Relaxed structures: FeNi3S4

Biaxial strain was applied to FeNi3S4 in the (001) plane. Positive strain is tensile. Indices refer to the conventional cell of the ordered crystal (P-43m). The atoms and the rest of the lattice relaxed, so that the only stress is the imposed one.

FeNi3S4 (P-43m), +1% biaxial strain in the (001) plane, spin-polarized, relaxed in PBEsol (VASP):
{"group": "P-42m", "cell": {"a": 5.088, "c": 5.012}, "sites": [["Fe", "1b", 0.5, 0.5, 0.5], ["Ni", "1d", 0.5, 0.5, 0], ["Ni", "2f", 0, 0.5, 0.5], ["S", "4n", 0.2547, 0.2547, 0.2544]]}

FeNi3S4 (P-43m), +2% biaxial strain in the (001) plane, spin-polarized, relaxed in PBEsol (VASP):
{"group": "P-42m", "cell": {"a": 5.139, "c": 4.988}, "sites": [["Fe", "1b", 0.5, 0.5, 0.5], ["Ni", "1d", 0.5, 0.5, 0], ["Ni", "2f", 0, 0.5, 0.5], ["S", "4n", 0.2563, 0.2563, 0.2558]]}

FeNi3S4 (P-43m), +3% biaxial strain in the (001) plane, spin-polarized, relaxed in PBEsol (VASP):
{"group": "P-42m", "cell": {"a": 5.189, "c": 4.965}, "sites": [["Fe", "1b", 0.5, 0.5, 0.5], ["Ni", "1d", 0.5, 0.5, 0], ["Ni", "2f", 0, 0.5, 0.5], ["S", "4n", 0.2578, 0.2578, 0.2571]]}

FeNi3S4 (P-43m), +3% biaxial strain in the (001) plane, other dimensions held, spin-polarized, relaxed in PBEsol (VASP):
{"group": "P-42m", "cell": {"a": 5.189, "c": 5.038}, "sites": [["Fe", "1b", 0.5, 0.5, 0.5], ["Ni", "1d", 0.5, 0.5, 0], ["Ni", "2f", 0, 0.5, 0.5], ["S", "4n", 0.2591, 0.2591, 0.2587]]}
